Relaxed structures: Ba2NiOsO6

In Ba2NiOsO6, one Ba atom in 8 was replaced by Rb, Y or La. All runs used one cell of 40 atoms, in which the atoms and the lattice relaxed.

Ba2NiOsO6 (Fm-3m), spin-polarized, relaxed in r2SCAN:
{"group": "Fm-3m", "cell": {"a": 8.035}, "sites": [["Ba", "8c", 0.25, 0.25, 0.25], ["Ni", "4a", 0, 0, 0], ["O", "24e", 0, 0, 0.2592], ["Os", "4b", 0, 0, 0.5]]}

Rb substituting for Ba in Ba2NiOsO6 (Fm-3m), 1 in 8, spin-polarized, relaxed in r2SCAN:
{"group": "P-43m", "cell": {"a": 8.026}, "sites": [["Ba", "1b", 0.5, 0.5, 0.5], ["Ba", "3c", 0, 0.5, 0.5], ["Ba", "3d", 0, 0, 0.5], ["Ni", "4e", 0.2489, 0.2489, 0.7511], ["O", "12i", 0.0109, 0.2536, 0.2536], ["O", "12i", 0.2503, 0.2503, 0.4906], ["Os", "4e", 0.2493, 0.2493, 0.2493], ["Rb", "1a", 0, 0, 0]]}

Rb substituting for Ba in Ba2NiOsO6 (Fm-3m), 1 in 8, spin-polarized, relaxed in PBEsol:
{"group": "P-43m", "cell": {"a": 7.959}, "sites": [["Ba", "1b", 0.5, 0.5, 0.5], ["Ba", "3c", 0, 0.5, 0.5], ["Ba", "3d", 0, 0, 0.5], ["Ni", "4e", 0.2486, 0.2486, 0.7514], ["O", "12i", 0.0094, 0.2537, 0.2537], ["O", "12i", 0.2505, 0.2505, 0.492], ["Os", "4e", 0.2494, 0.2494, 0.2494], ["Rb", "1a", 0, 0, 0]]}

Y substituting for Ba in Ba2NiOsO6 (Fm-3m), 1 in 8, spin-polarized, relaxed in r2SCAN:
40
Lattice="-0.0085 -7.9623 0.0001 0 -0.0001 8.0983 -7.9622 -0.0085 0" pbc="T T T"
Os -4.005 -7.954 0.023
O -5.958 -7.852 0.038
O -4.107 -6 0.04
O -7.86 -5.95 0.038
O -6.009 -4.099 0.04
Os -7.962 -3.997 0.023
Ni -3.981 -3.973 0.01
Ni -0.015 -0.007 0.01
O -2.073 -7.942 0.081
O -1.932 -4 0.079
O -7.95 -2.064 0.08
O -4.008 -1.924 0.079
Y -5.986 -5.977 1.571
O -4.175 -7.786 1.986
Ba -2.003 -5.971 2.035
O -7.794 -4.166 1.986
Ba -5.979 -1.994 2.035
Ba -1.999 -1.991 2.036
O -7.765 -7.756 2.095
O -4.198 -4.19 2.097
Ni -4.005 -7.954 4.039
O -1.909 -7.954 3.972
Ni -7.963 -3.996 4.039
Os -4.03 -4.022 4.05
O -2.094 -3.99 3.974
O -3.998 -2.086 3.974
O -7.962 -1.9 3.972
O -6.042 -7.966 4.123
Os -7.936 -7.928 4.05
O -0.012 -6.025 4.123
O -3.993 -5.919 4.122
O -5.928 -3.985 4.122
Ba -5.983 -5.975 6.038
O -3.95 -3.941 6.004
O -0.048 -0.039 6.006
Ba -2.003 -5.971 6.105
Ba -5.979 -1.994 6.105
Ba -1.998 -1.99 6.072
O -0.041 -3.947 6.171
O -3.955 -0.032 6.171

Y substituting for Ba in Ba2NiOsO6 (Fm-3m), 1 in 8, spin-polarized, relaxed in PBEsol:
40
Lattice="-0.009 -7.8959 0 0 0 8.0311 -7.896 -0.009 0" pbc="T T T"
Os -3.972 -7.888 0.021
O -5.92 -7.788 0.02
O -7.796 -5.911 0.021
O -4.073 -5.941 0.02
O -5.949 -4.064 0.02
Os -7.897 -3.964 0.021
Ni -3.942 -3.934 0.009
Ni -0.022 -0.013 0.009
O -2.044 -7.877 0.094
O -1.928 -3.966 0.094
O -7.885 -2.036 0.094
O -3.975 -1.92 0.094
Y -5.934 -5.926 1.557
O -4.165 -7.695 1.972
Ba -1.986 -5.921 2.028
O -7.704 -4.156 1.973
Ba -5.93 -1.978 2.028
Ba -1.982 -1.973 2.027
O -7.682 -7.673 2.077
O -4.188 -4.179 2.077
O -1.915 -7.889 3.924
O -2.058 -3.954 3.923
O -3.962 -2.05 3.923
O -0.002 -1.897 3.924
Os -7.874 -7.865 4.019
Ni -3.972 -7.888 4.005
Ni -7.896 -3.964 4.006
Os -3.995 -3.987 4.019
O -0.02 -5.956 4.111
O -3.953 -5.887 4.112
O -5.895 -3.945 4.112
O -5.964 -0.011 4.111
Ba -5.934 -5.926 5.977
Ba -1.986 -5.921 6.047
O -3.898 -3.89 5.963
Ba -5.93 -1.978 6.047
Ba -1.982 -1.973 6.005
O -0.066 -0.057 5.963
O -0.057 -3.899 6.113
O -3.907 -0.049 6.113

La substituting for Ba in Ba2NiOsO6 (Fm-3m), 1 in 8, spin-polarized, relaxed in r2SCAN:
{"group": "P-43m", "cell": {"a": 8.014}, "sites": [["Ba", "1b", 0.5, 0.5, 0.5], ["Ba", "3c", 0, 0.5, 0.5], ["Ba", "3d", 0, 0, 0.5], ["La", "1a", 0, 0, 0], ["Ni", "4e", 0.2501, 0.2501, 0.7499], ["O", "12i", 0.006, 0.2418, 0.2418], ["O", "12i", 0.2485, 0.2485, 0.4902], ["Os", "4e", 0.2483, 0.2483, 0.2483]]}

La substituting for Ba in Ba2NiOsO6 (Fm-3m), 1 in 8, spin-polarized, relaxed in PBEsol:
{"group": "P-43m", "cell": {"a": 7.944}, "sites": [["Ba", "1b", 0.5, 0.5, 0.5], ["Ba", "3c", 0, 0.5, 0.5], ["Ba", "3d", 0, 0, 0.5], ["La", "1a", 0, 0, 0], ["Ni", "4e", 0.2505, 0.2505, 0.7495], ["O", "12i", 0.0044, 0.2416, 0.2416], ["O", "12i", 0.2484, 0.2484, 0.4919], ["Os", "4e", 0.2484, 0.2484, 0.2484]]}
